Relaxed structures: MgZnO2

In MgZnO2, every Mg atom was replaced by Cu, Cd or Sn. Each began in the structure of MgZnO2, and the atoms and the lattice relaxed within its symmetry.

SnZnO2 (R3m), unstable to distortion according to a learned potential, relaxed in PBE (VASP):
{"group": "R3m", "cell": {"a": 3.342, "c": 20.168}, "sites": [["O", "3a", 0, 0, 0.1084], ["O", "3a", 0, 0, 0.6475], ["Sn", "3a", 0, 0, 0.4971], ["Zn", "3a", 0, 0, 0.9969]]}

CdZnO2 (R3m), held on the lattice of MgZnO2, relaxed in PBE (VASP):
{"group": "R3m", "cell": {"a": 3.27, "c": 15.907}, "sites": [["Cd", "3a", 0, 0, 0.4966], ["O", "3a", 0, 0, 0.3639], ["O", "3a", 0, 0, 0.8858], ["Zn", "3a", 0, 0, 0.0037]]}
